Relaxed structures: Pt3Sn

In Pt3Sn, one Pt atom in 24 was replaced by Ge, Cd or In. All runs used one cell of 32 atoms, in which the atoms and the lattice relaxed.

Pt3Sn (Pm-3m), relaxed in HSE03:
{"group": "Pm-3m", "cell": {"a": 4.018}, "sites": [["Pt", "3c", 0, 0.5, 0.5], ["Sn", "1a", 0, 0, 0]]}

Ge substituting for Pt in Pt3Sn (Pm-3m), 1 in 24, relaxed in r2SCAN:
{"group": "P4/mmm", "cell": {"a": 8.093, "c": 8.023}, "sites": [["Ge", "1a", 0, 0, 0], ["Pt", "1b", 0, 0, 0.5], ["Pt", "1c", 0.5, 0.5, 0], ["Pt", "1d", 0.5, 0.5, 0.5], ["Pt", "2e", 0, 0.5, 0.5], ["Pt", "2f", 0, 0.5, 0], ["Pt", "8s", 0, 0.2478, 0.2392], ["Pt", "8t", 0.2484, 0.5, 0.2549], ["Sn", "4j", 0.2607, 0.2607, 0], ["Sn", "4k", 0.2466, 0.2466, 0.5]]}

Ge substituting for Pt in Pt3Sn (Pm-3m), 1 in 24, relaxed in PBEsol:
{"group": "P4/mmm", "cell": {"a": 8.056, "c": 7.984}, "sites": [["Ge", "1a", 0, 0, 0], ["Pt", "1b", 0, 0, 0.5], ["Pt", "1c", 0.5, 0.5, 0], ["Pt", "1d", 0.5, 0.5, 0.5], ["Pt", "2e", 0, 0.5, 0.5], ["Pt", "2f", 0, 0.5, 0], ["Pt", "8s", 0, 0.2487, 0.2411], ["Pt", "8t", 0.2487, 0.5, 0.2543], ["Sn", "4j", 0.2597, 0.2597, 0], ["Sn", "4k", 0.2468, 0.2468, 0.5]]}

Ge substituting for Pt in Pt3Sn (Pm-3m), 1 in 24, relaxed in HSE06:
{"group": "P4/mmm", "cell": {"a": 8.069, "c": 8.006}, "sites": [["Ge", "1a", 0, 0, 0], ["Pt", "1b", 0, 0, 0.5], ["Pt", "1c", 0.5, 0.5, 0], ["Pt", "1d", 0.5, 0.5, 0.5], ["Pt", "2e", 0, 0.5, 0.5], ["Pt", "2f", 0, 0.5, 0], ["Pt", "8s", 0, 0.2471, 0.2376], ["Pt", "8t", 0.2482, 0.5, 0.2551], ["Sn", "4j", 0.2618, 0.2618, 0], ["Sn", "4k", 0.2465, 0.2465, 0.5]]}

Ge substituting for Pt in Pt3Sn (Pm-3m), 1 in 24, relaxed in HSE03:
{"group": "P4/mmm", "cell": {"a": 8.078, "c": 8.011}, "sites": [["Ge", "1a", 0, 0, 0], ["Pt", "1b", 0, 0, 0.5], ["Pt", "1c", 0.5, 0.5, 0], ["Pt", "1d", 0.5, 0.5, 0.5], ["Pt", "2e", 0, 0.5, 0.5], ["Pt", "2f", 0, 0.5, 0], ["Pt", "8s", 0, 0.2473, 0.2379], ["Pt", "8t", 0.2482, 0.5, 0.2551], ["Sn", "4j", 0.2617, 0.2617, 0], ["Sn", "4k", 0.2465, 0.2465, 0.5]]}

Cd substituting for Pt in Pt3Sn (Pm-3m), 1 in 24, relaxed in r2SCAN:
{"group": "P4/mmm", "cell": {"a": 8.107, "c": 8.011}, "sites": [["Cd", "1a", 0, 0, 0], ["Pt", "1b", 0, 0, 0.5], ["Pt", "1c", 0.5, 0.5, 0], ["Pt", "1d", 0.5, 0.5, 0.5], ["Pt", "2e", 0, 0.5, 0.5], ["Pt", "2f", 0, 0.5, 0], ["Pt", "8s", 0, 0.2505, 0.2448], ["Pt", "8t", 0.2491, 0.5, 0.2539], ["Sn", "4j", 0.2594, 0.2594, 0], ["Sn", "4k", 0.2474, 0.2474, 0.5]]}

Cd substituting for Pt in Pt3Sn (Pm-3m), 1 in 24, relaxed in PBEsol:
{"group": "P4/mmm", "cell": {"a": 8.066, "c": 7.975}, "sites": [["Cd", "1a", 0, 0, 0], ["Pt", "1b", 0, 0, 0.5], ["Pt", "1c", 0.5, 0.5, 0], ["Pt", "1d", 0.5, 0.5, 0.5], ["Pt", "2e", 0, 0.5, 0.5], ["Pt", "2f", 0, 0.5, 0], ["Pt", "8s", 0, 0.2506, 0.2453], ["Pt", "8t", 0.2492, 0.5, 0.2537], ["Sn", "4j", 0.2587, 0.2587, 0], ["Sn", "4k", 0.2475, 0.2475, 0.5]]}

Cd substituting for Pt in Pt3Sn (Pm-3m), 1 in 24, relaxed in HSE06:
{"group": "P4/mmm", "cell": {"a": 8.087, "c": 7.988}, "sites": [["Cd", "1a", 0, 0, 0], ["Pt", "1b", 0, 0, 0.5], ["Pt", "1c", 0.5, 0.5, 0], ["Pt", "1d", 0.5, 0.5, 0.5], ["Pt", "2e", 0, 0.5, 0.5], ["Pt", "2f", 0, 0.5, 0], ["Pt", "8s", 0, 0.2506, 0.2448], ["Pt", "8t", 0.2492, 0.5, 0.2537], ["Sn", "4j", 0.2598, 0.2598, 0], ["Sn", "4k", 0.2474, 0.2474, 0.5]]}

Cd substituting for Pt in Pt3Sn (Pm-3m), 1 in 24, relaxed in HSE03:
{"group": "P4/mmm", "cell": {"a": 8.095, "c": 7.995}, "sites": [["Cd", "1a", 0, 0, 0], ["Pt", "1b", 0, 0, 0.5], ["Pt", "1c", 0.5, 0.5, 0], ["Pt", "1d", 0.5, 0.5, 0.5], ["Pt", "2e", 0, 0.5, 0.5], ["Pt", "2f", 0, 0.5, 0], ["Pt", "8s", 0, 0.2506, 0.2448], ["Pt", "8t", 0.2492, 0.5, 0.2537], ["Sn", "4j", 0.2598, 0.2598, 0], ["Sn", "4k", 0.2474, 0.2474, 0.5]]}

In substituting for Pt in Pt3Sn (Pm-3m), 1 in 24, relaxed in r2SCAN:
{"group": "P4/mmm", "cell": {"a": 8.121, "c": 8.009}, "sites": [["In", "1a", 0, 0, 0], ["Pt", "1b", 0, 0, 0.5], ["Pt", "1c", 0.5, 0.5, 0], ["Pt", "1d", 0.5, 0.5, 0.5], ["Pt", "2e", 0, 0.5, 0.5], ["Pt", "2f", 0, 0.5, 0], ["Pt", "8s", 0, 0.2499, 0.241], ["Pt", "8t", 0.2487, 0.5, 0.256], ["Sn", "4j", 0.2629, 0.2629, 0], ["Sn", "4k", 0.2465, 0.2465, 0.5]]}

In substituting for Pt in Pt3Sn (Pm-3m), 1 in 24, relaxed in PBEsol:
{"group": "P4/mmm", "cell": {"a": 8.08, "c": 7.974}, "sites": [["In", "1a", 0, 0, 0], ["Pt", "1b", 0, 0, 0.5], ["Pt", "1c", 0.5, 0.5, 0], ["Pt", "1d", 0.5, 0.5, 0.5], ["Pt", "2e", 0, 0.5, 0.5], ["Pt", "2f", 0, 0.5, 0], ["Pt", "8s", 0, 0.2502, 0.2418], ["Pt", "8t", 0.2488, 0.5, 0.2557], ["Sn", "4j", 0.2623, 0.2623, 0], ["Sn", "4k", 0.2466, 0.2466, 0.5]]}

In substituting for Pt in Pt3Sn (Pm-3m), 1 in 24, relaxed in HSE06:
{"group": "P4/mmm", "cell": {"a": 8.101, "c": 7.985}, "sites": [["In", "1a", 0, 0, 0], ["Pt", "1b", 0, 0, 0.5], ["Pt", "1c", 0.5, 0.5, 0], ["Pt", "1d", 0.5, 0.5, 0.5], ["Pt", "2e", 0, 0.5, 0.5], ["Pt", "2f", 0, 0.5, 0], ["Pt", "8s", 0, 0.2499, 0.241], ["Pt", "8t", 0.2488, 0.5, 0.2556], ["Sn", "4j", 0.2633, 0.2633, 0], ["Sn", "4k", 0.2465, 0.2465, 0.5]]}

In substituting for Pt in Pt3Sn (Pm-3m), 1 in 24, relaxed in HSE03:
{"group": "P4/mmm", "cell": {"a": 8.11, "c": 7.991}, "sites": [["In", "1a", 0, 0, 0], ["Pt", "1b", 0, 0, 0.5], ["Pt", "1c", 0.5, 0.5, 0], ["Pt", "1d", 0.5, 0.5, 0.5], ["Pt", "2e", 0, 0.5, 0.5], ["Pt", "2f", 0, 0.5, 0], ["Pt", "8s", 0, 0.2499, 0.241], ["Pt", "8t", 0.2488, 0.5, 0.2557], ["Sn", "4j", 0.2633, 0.2633, 0], ["Sn", "4k", 0.2465, 0.2465, 0.5]]}
